Tetragonal Na2Cd2CSe from first principles

Na2Cd2CSe was derived from Na2Zn2CSe (P4mm; itself made from NaZnP by substitution) by replacing Zn by Cd.

Method
We optimised the atoms and lattice with plane-wave PBEsol in VASP, keeping the symmetry. We then ran the hybrid PBE0@PBE (GPAW) and r2SCAN (GPAW) on the result. For comparison we relaxed it with the machine-learned potential SevenNet-0.

Computing times, on virtual CPUs of a shared server
Method | k-points | One run
PBEsol (VASP) | 9×9×5 | not given
r2SCAN (GPAW) | 9×9×5 | 3.4 min on 2 CPUs
PBE0@PBE (GPAW) | 5×5×3 | 2.5 min on 2 CPUs
SevenNet-0 | n/a | under 1 s on 1 CPU
One run is the wall time to compute the 6-atom cell from scratch, at fixed geometry with those k-points, plus any analysis of its bands, orbitals and charges, which differs between methods.

A machine-learned potential finds that this structure, once disturbed, distorts and gains at least 69 meV per atom. The formation energy's elemental references include diamond-cubic C.

Structure
The crystal is tetragonal (P4mm). Its primitive cell in extended XYZ format, in Å:
6
Lattice="0 4.1644 0 0 0 4.1644 7.0935 0 0" pbc="T T T"
C 1.354 0 0
Na 4.403 0 0
Na 2.532 2.082 2.082
Cd 0.314 0 2.082
Cd 0.314 2.082 0
Se 5.271 2.082 2.082

Properties
Property | Method and value
Band gap (eV) | PBEsol gives 0.43, PBE0@PBE gives 1.32, r2SCAN gives 0.57
Formation energy (eV/atom) | PBEsol gives 0.157, SevenNet-0 gives 0.131
Volume per atom (Å³) | PBEsol gives 20.50, SevenNet-0 gives 22.48
Harmonic-mean electron mass (m_e) | PBEsol gives 0.222

In PBEsol the gap is indirect; the valence edge is mainly C p and Cd p; the conduction edge is mainly C p and Cd d.

Stability
At 0 K, SevenNet-0 finds it unstable against strain. In PBEsol it is unstable against its elements.